Relaxed structures: PbSnSTe

In PbSnSTe, every Pb atom was replaced by Ge, Cd or Hg. Each began in the structure of PbSnSTe, and the atoms and the lattice relaxed within its symmetry.

PbSnSTe (R3m), relaxed in r2SCAN (VASP):
{"group": "R3m", "cell": {"a": 4.365, "c": 42.659}, "sites": [["Pb", "3a", 0, 0, 0.7598], ["Pb", "3a", 0, 0, 0.9989], ["S", "3a", 0, 0, 0.1315], ["S", "3a", 0, 0, 0.8711], ["Sn", "3a", 0, 0, 0.2403], ["Sn", "3a", 0, 0, 0.5014], ["Te", "3a", 0, 0, 0.3791], ["Te", "3a", 0, 0, 0.618]]}

PbSnSTe (R3m), relaxed in PBEsol (VASP):
{"group": "R3m", "cell": {"a": 4.308, "c": 42.071}, "sites": [["Pb", "3a", 0, 0, 0.76], ["Pb", "3a", 0, 0, 0.9987], ["S", "3a", 0, 0, 0.132], ["S", "3a", 0, 0, 0.8712], ["Sn", "3a", 0, 0, 0.2396], ["Sn", "3a", 0, 0, 0.5012], ["Te", "3a", 0, 0, 0.3794], ["Te", "3a", 0, 0, 0.6178]]}

GeSnSTe (R3m), relaxed in r2SCAN (VASP):
{"group": "R3m", "cell": {"a": 4.136, "c": 43.451}, "sites": [["Ge", "3a", 0, 0, 0.002], ["Ge", "3a", 0, 0, 0.2503], ["S", "3a", 0, 0, 0.1227], ["S", "3a", 0, 0, 0.8709], ["Sn", "3a", 0, 0, 0.5072], ["Sn", "3a", 0, 0, 0.7591], ["Te", "3a", 0, 0, 0.3696], ["Te", "3a", 0, 0, 0.6181]]}

GeSnSTe (R3m), relaxed in PBEsol (VASP):
{"group": "R3m", "cell": {"a": 4.116, "c": 40.824}, "sites": [["Ge", "3a", 0, 0, 0.2469], ["Ge", "3a", 0, 0, 0.9996], ["S", "3a", 0, 0, 0.1262], ["S", "3a", 0, 0, 0.8734], ["Sn", "3a", 0, 0, 0.5056], ["Sn", "3a", 0, 0, 0.7582], ["Te", "3a", 0, 0, 0.3713], ["Te", "3a", 0, 0, 0.6189]]}

CdSnSTe (R3m), unstable to distortion according to a learned potential, relaxed in r2SCAN (VASP):
{"group": "R3m", "cell": {"a": 4.224, "c": 40.684}, "sites": [["Cd", "3a", 0, 0, 0.2434], ["Cd", "3a", 0, 0, 0.997], ["S", "3a", 0, 0, 0.1296], ["S", "3a", 0, 0, 0.8757], ["Sn", "3a", 0, 0, 0.502], ["Sn", "3a", 0, 0, 0.756], ["Te", "3a", 0, 0, 0.3751], ["Te", "3a", 0, 0, 0.6212]]}

CdSnSTe (R3m), unstable to distortion according to a learned potential, relaxed in PBEsol (VASP):
{"group": "R3m", "cell": {"a": 4.18, "c": 39.988}, "sites": [["Cd", "3a", 0, 0, 0.2434], ["Cd", "3a", 0, 0, 0.9971], ["S", "3a", 0, 0, 0.1294], ["S", "3a", 0, 0, 0.8755], ["Sn", "3a", 0, 0, 0.5023], ["Sn", "3a", 0, 0, 0.7564], ["Te", "3a", 0, 0, 0.3749], ["Te", "3a", 0, 0, 0.621]]}

HgSnSTe (R3m), unstable to distortion according to a learned potential, relaxed in r2SCAN (VASP):
{"group": "R3m", "cell": {"a": 4.251, "c": 40.312}, "sites": [["Hg", "3a", 0, 0, 0.2456], ["Hg", "3a", 0, 0, 0.9978], ["S", "3a", 0, 0, 0.1281], ["S", "3a", 0, 0, 0.8713], ["Sn", "3a", 0, 0, 0.5026], ["Sn", "3a", 0, 0, 0.7568], ["Te", "3a", 0, 0, 0.3767], ["Te", "3a", 0, 0, 0.6211]]}

HgSnSTe (R3m), unstable to distortion according to a learned potential, relaxed in PBEsol (VASP):
{"group": "R3m", "cell": {"a": 4.205, "c": 39.585}, "sites": [["Hg", "3a", 0, 0, 0.2448], ["Hg", "3a", 0, 0, 0.9975], ["S", "3a", 0, 0, 0.1286], ["S", "3a", 0, 0, 0.8721], ["Sn", "3a", 0, 0, 0.5026], ["Sn", "3a", 0, 0, 0.7571], ["Te", "3a", 0, 0, 0.3764], ["Te", "3a", 0, 0, 0.621]]}

CdSnSTe (R3m), held on the lattice of PbSnSTe, relaxed in r2SCAN (VASP):
{"group": "R3m", "cell": {"a": 4.359, "c": 42.94}, "sites": [["Cd", "3a", 0, 0, 0.2373], ["Cd", "3a", 0, 0, 0.9908], ["S", "3a", 0, 0, 0.1349], ["S", "3a", 0, 0, 0.8828], ["Sn", "3a", 0, 0, 0.4986], ["Sn", "3a", 0, 0, 0.7518], ["Te", "3a", 0, 0, 0.3782], ["Te", "3a", 0, 0, 0.6256]]}

CdSnSTe (R3m), held on the lattice of PbSnSTe, relaxed in PBEsol (VASP):
{"group": "R3m", "cell": {"a": 4.306, "c": 42.081}, "sites": [["Cd", "3a", 0, 0, 0.2411], ["Cd", "3a", 0, 0, 0.9943], ["S", "3a", 0, 0, 0.1318], ["S", "3a", 0, 0, 0.8789], ["Sn", "3a", 0, 0, 0.5006], ["Sn", "3a", 0, 0, 0.7541], ["Te", "3a", 0, 0, 0.3762], ["Te", "3a", 0, 0, 0.623]]}
